Relaxed structures: Ti2N

In Ti2N, a fraction x of the Ti atoms was replaced by Hf. Every composition used one cell of 12 atoms with 8 of these sites, and the atoms and the lattice relaxed.

Ti2N (P42/mnm), relaxed in optB88-vdW (VASP):
{"group": "P4_2/mnm", "cell": {"a": 4.946, "c": 3.032}, "sites": [["N", "2a", 0, 0, 0], ["Ti", "4f", 0.2033, 0.7967, 0.5]]}

Ti2N (P42/mnm), relaxed in MS0 (VASP):
{"group": "P4_2/mnm", "cell": {"a": 4.946, "c": 3.029}, "sites": [["N", "2a", 0, 0, 0], ["Ti", "4f", 0.2037, 0.7963, 0.5]]}

Ti2N (P42/mnm), relaxed in HSEsol (our DFT code):
{"group": "P4_2/mnm", "cell": {"a": 4.878, "c": 2.983}, "sites": [["N", "2a", 0, 0, 0], ["Ti", "4f", 0.2024, 0.7976, 0.5]]}

HfTi3N2 (Imma), relaxed in r2SCAN (our DFT code):
{"group": "Imma", "cell": {"a": 6.168, "b": 6.996, "c": 7.271}, "sites": [["Hf", "4e", 0, 0.25, 0.0418], ["N", "4c", 0.25, 0.25, 0.25], ["N", "4e", 0, 0.25, 0.7392], ["Ti", "4e", 0, 0.25, 0.4536], ["Ti", "8g", 0.25, 0.0492, 0.75]]}

HfTi3N2 (Imma), relaxed in r2SCAN+SOC (our DFT code):
{"group": "Imma", "cell": {"a": 6.166, "b": 6.996, "c": 7.268}, "sites": [["Hf", "4e", 0, 0.25, 0.0418], ["N", "4c", 0.25, 0.25, 0.25], ["N", "4e", 0, 0.25, 0.7393], ["Ti", "4e", 0, 0.25, 0.4536], ["Ti", "8g", 0.25, 0.0492, 0.75]]}

HfTiN (Cmmm), relaxed in optB88-vdW (VASP):
{"group": "Cmmm", "cell": {"a": 7.015, "b": 7.541, "c": 3.149}, "sites": [["Hf", "4i", 0, 0.2911, 0], ["N", "2a", 0, 0, 0], ["N", "2c", 0, 0.5, 0.5], ["Ti", "4h", 0.1989, 0, 0.5]]}

HfTiN (Cmmm), relaxed in MS0 (VASP):
{"group": "Cmmm", "cell": {"a": 7.029, "b": 7.476, "c": 3.135}, "sites": [["Hf", "4i", 0, 0.292, 0], ["N", "2a", 0, 0, 0], ["N", "2c", 0, 0.5, 0.5], ["Ti", "4h", 0.1996, 0, 0.5]]}

HfTiN (Cmmm), relaxed in r2SCAN+SOC (our DFT code):
{"group": "Cmmm", "cell": {"a": 7.005, "b": 7.519, "c": 3.142}, "sites": [["Hf", "4i", 0, 0.2916, 0], ["N", "2a", 0, 0, 0], ["N", "2c", 0, 0.5, 0.5], ["Ti", "4h", 0.1984, 0, 0.5]]}

HfTiN (Cmmm), relaxed in HSE06 (our DFT code):
{"group": "Cmmm", "cell": {"a": 6.971, "b": 7.536, "c": 3.132}, "sites": [["Hf", "4i", 0, 0.2917, 0], ["N", "2a", 0, 0, 0], ["N", "2c", 0, 0.5, 0.5], ["Ti", "4h", 0.1973, 0, 0.5]]}

HfTiN (Cmmm), relaxed in HSEsol (our DFT code):
{"group": "Cmmm", "cell": {"a": 6.92, "b": 7.485, "c": 3.111}, "sites": [["Hf", "4i", 0, 0.2917, 0], ["N", "2a", 0, 0, 0], ["N", "2c", 0, 0.5, 0.5], ["Ti", "4h", 0.1976, 0, 0.5]]}

Hf7TiN4 (Imm2), unstable to distortion according to a learned potential, relaxed in PBEsol (our DFT code):
{"group": "Imm2", "cell": {"a": 6.403, "b": 7.491, "c": 7.368}, "sites": [["Hf", "2a", 0, 0, 0.0457], ["Hf", "2a", 0, 0, 0.4532], ["Hf", "2b", 0, 0.5, 0.9538], ["Hf", "8e", 0.2478, 0.2946, 0.2505], ["N", "2a", 0, 0, 0.7491], ["N", "2b", 0, 0.5, 0.2589], ["N", "4c", 0.244, 0.5, 0.744], ["Ti", "2b", 0, 0.5, 0.5494]]}

Hf7TiN4 (Imm2), unstable to distortion according to a learned potential, relaxed in r2SCAN+SOC (our DFT code):
{"group": "Imm2", "cell": {"a": 6.441, "b": 7.528, "c": 7.408}, "sites": [["Hf", "2a", 0, 0, 0.0462], ["Hf", "2a", 0, 0, 0.4536], ["Hf", "2b", 0, 0.5, 0.9533], ["Hf", "8e", 0.2474, 0.2946, 0.2504], ["N", "2a", 0, 0, 0.7496], ["N", "2b", 0, 0.5, 0.2581], ["N", "4c", 0.244, 0.5, 0.7441], ["Ti", "2b", 0, 0.5, 0.5494]]}

Hf2N (P42/mnm), relaxed in optB88-vdW (VASP):
{"group": "P4_2/mnm", "cell": {"a": 5.338, "c": 3.249}, "sites": [["Hf", "4f", 0.205, 0.795, 0.5], ["N", "2a", 0, 0, 0]]}

Hf2N (P42/mnm), relaxed in MS0 (VASP):
{"group": "P4_2/mnm", "cell": {"a": 5.299, "c": 3.226}, "sites": [["Hf", "4f", 0.2048, 0.7952, 0.5], ["N", "2a", 0, 0, 0]]}

Hf2N (P42/mnm), relaxed in r2SCAN+SOC (our DFT code):
{"group": "P4_2/mnm", "cell": {"a": 5.323, "c": 3.245}, "sites": [["Hf", "4f", 0.2044, 0.7956, 0.5], ["N", "2a", 0, 0, 0]]}

Hf2N (P42/mnm), relaxed in HSE06 (our DFT code):
{"group": "P4_2/mnm", "cell": {"a": 5.331, "c": 3.248}, "sites": [["Hf", "4f", 0.2039, 0.7961, 0.5], ["N", "2a", 0, 0, 0]]}
